Relaxed structures: Pd2Ni2SiGe3

A uniaxial stress strained Pd2Ni2SiGe3 along [100]. Positive strain is tensile. Indices refer to the conventional cell of the ordered crystal (Pm). The atoms and the rest of the lattice relaxed, so that the only stress is the imposed one.

Pd2Ni2SiGe3 (Pm), relaxed in r2SCAN:
{"group": "Pm", "cell": {"a": 5.486, "b": 3.483, "c": 6.036, "beta": 90.29}, "sites": [["Ge", "1a", 0.2098, 0, 0.5791], ["Ge", "1a", 0.6672, 0, 0.9203], ["Ge", "1b", 0.7867, 0.5, 0.42], ["Ni", "1a", 0.4999, 0, 0.2973], ["Ni", "1b", 0.4919, 0.5, 0.6994], ["Pd", "1a", 0.0112, 0, 0.1928], ["Pd", "1b", 0.003, 0.5, 0.81], ["Si", "1b", 0.3304, 0.5, 0.0811]]}

Pd2Ni2SiGe3 (Pm), relaxed in PBEsol:
{"group": "Pm", "cell": {"a": 5.467, "b": 3.472, "c": 5.983, "beta": 90.35}, "sites": [["Ge", "1a", 0.2073, 0, 0.5805], ["Ge", "1a", 0.6668, 0, 0.9182], ["Ge", "1b", 0.7896, 0.5, 0.4187], ["Ni", "1a", 0.5015, 0, 0.3005], ["Ni", "1b", 0.4907, 0.5, 0.6961], ["Pd", "1a", 0.0129, 0, 0.1906], ["Pd", "1b", 0.0009, 0.5, 0.8118], ["Si", "1b", 0.3303, 0.5, 0.0835]]}

Pd2Ni2SiGe3 (Pm), -1.5% uniaxial strain along [100], relaxed in r2SCAN:
{"group": "Pm", "cell": {"a": 5.402, "b": 3.509, "c": 6.062, "beta": 90.24}, "sites": [["Ge", "1a", 0.2099, 0, 0.5796], ["Ge", "1a", 0.6665, 0, 0.9193], ["Ge", "1b", 0.7868, 0.5, 0.4193], ["Ni", "1a", 0.5009, 0, 0.296], ["Ni", "1b", 0.492, 0.5, 0.7009], ["Pd", "1a", 0.0111, 0, 0.1926], ["Pd", "1b", 0.0023, 0.5, 0.81], ["Si", "1b", 0.3304, 0.5, 0.0823]]}

Pd2Ni2SiGe3 (Pm), -1.5% uniaxial strain along [100], relaxed in PBEsol:
{"group": "Pm", "cell": {"a": 5.384, "b": 3.501, "c": 6.003, "beta": 90.29}, "sites": [["Ge", "1a", 0.2072, 0, 0.5813], ["Ge", "1a", 0.6659, 0, 0.9169], ["Ge", "1b", 0.7899, 0.5, 0.4177], ["Ni", "1a", 0.5025, 0, 0.2994], ["Ni", "1b", 0.4908, 0.5, 0.6973], ["Pd", "1a", 0.0127, 0, 0.1904], ["Pd", "1b", 0.0004, 0.5, 0.812], ["Si", "1b", 0.3306, 0.5, 0.085]]}

Pd2Ni2SiGe3 (Pm), +1.5% uniaxial strain along [100], relaxed in r2SCAN:
{"group": "Pm", "cell": {"a": 5.567, "b": 3.459, "c": 6.017, "beta": 90.33}, "sites": [["Ge", "1a", 0.2099, 0, 0.5785], ["Ge", "1a", 0.6679, 0, 0.9213], ["Ge", "1b", 0.7864, 0.5, 0.4207], ["Ni", "1a", 0.4989, 0, 0.2983], ["Ni", "1b", 0.4917, 0.5, 0.6982], ["Pd", "1a", 0.0112, 0, 0.193], ["Pd", "1b", 0.0038, 0.5, 0.8099], ["Si", "1b", 0.3302, 0.5, 0.0801]]}

Pd2Ni2SiGe3 (Pm), +1.5% uniaxial strain along [100], relaxed in PBEsol:
{"group": "Pm", "cell": {"a": 5.548, "b": 3.445, "c": 5.964, "beta": 90.4}, "sites": [["Ge", "1a", 0.2076, 0, 0.5798], ["Ge", "1a", 0.6678, 0, 0.9194], ["Ge", "1b", 0.7891, 0.5, 0.4195], ["Ni", "1a", 0.5006, 0, 0.3016], ["Ni", "1b", 0.4905, 0.5, 0.695], ["Pd", "1a", 0.0132, 0, 0.1909], ["Pd", "1b", 0.0013, 0.5, 0.8116], ["Si", "1b", 0.33, 0.5, 0.0822]]}

Pd2Ni2SiGe3 (Pm), +3% uniaxial strain along [100], relaxed in r2SCAN:
{"group": "Pm", "cell": {"a": 5.649, "b": 3.401, "c": 6.038, "beta": 90.36}, "sites": [["Ge", "1a", 0.2095, 0, 0.5757], ["Ge", "1a", 0.6695, 0, 0.9237], ["Ge", "1b", 0.7864, 0.5, 0.4237], ["Ni", "1a", 0.4973, 0, 0.2987], ["Ni", "1b", 0.4916, 0.5, 0.6976], ["Pd", "1a", 0.0117, 0, 0.1932], ["Pd", "1b", 0.0047, 0.5, 0.8096], ["Si", "1b", 0.3292, 0.5, 0.0778]]}

Pd2Ni2SiGe3 (Pm), +3% uniaxial strain along [100], relaxed in PBEsol:
{"group": "Pm", "cell": {"a": 5.63, "b": 3.376, "c": 6.0, "beta": 90.44}, "sites": [["Ge", "1a", 0.2073, 0, 0.5762], ["Ge", "1a", 0.6696, 0, 0.9227], ["Ge", "1b", 0.7889, 0.5, 0.4233], ["Ni", "1a", 0.4989, 0, 0.3019], ["Ni", "1b", 0.4905, 0.5, 0.6946], ["Pd", "1a", 0.0137, 0, 0.1911], ["Pd", "1b", 0.0022, 0.5, 0.8112], ["Si", "1b", 0.3289, 0.5, 0.0791]]}

Pd2Ni2SiGe3 (Pm), +3% uniaxial strain along [100], other dimensions held, relaxed in r2SCAN:
{"group": "Pm", "cell": {"a": 5.649, "b": 3.484, "c": 6.036, "beta": 90.31}, "sites": [["Ge", "1a", 0.2114, 0, 0.5791], ["Ge", "1a", 0.6699, 0, 0.9212], ["Ge", "1b", 0.7843, 0.5, 0.4201], ["Ni", "1a", 0.4968, 0, 0.297], ["Ni", "1b", 0.4924, 0.5, 0.6992], ["Pd", "1a", 0.0105, 0, 0.194], ["Pd", "1b", 0.0058, 0.5, 0.8094], ["Si", "1b", 0.3289, 0.5, 0.08]]}

Pd2Ni2SiGe3 (Pm), +3% uniaxial strain along [100], other dimensions held, relaxed in PBEsol:
{"group": "Pm", "cell": {"a": 5.63, "b": 3.473, "c": 5.981, "beta": 90.36}, "sites": [["Ge", "1a", 0.2089, 0, 0.5806], ["Ge", "1a", 0.6699, 0, 0.9192], ["Ge", "1b", 0.7872, 0.5, 0.4187], ["Ni", "1a", 0.4987, 0, 0.3006], ["Ni", "1b", 0.491, 0.5, 0.6958], ["Pd", "1a", 0.0128, 0, 0.1917], ["Pd", "1b", 0.003, 0.5, 0.8112], ["Si", "1b", 0.3285, 0.5, 0.0823]]}
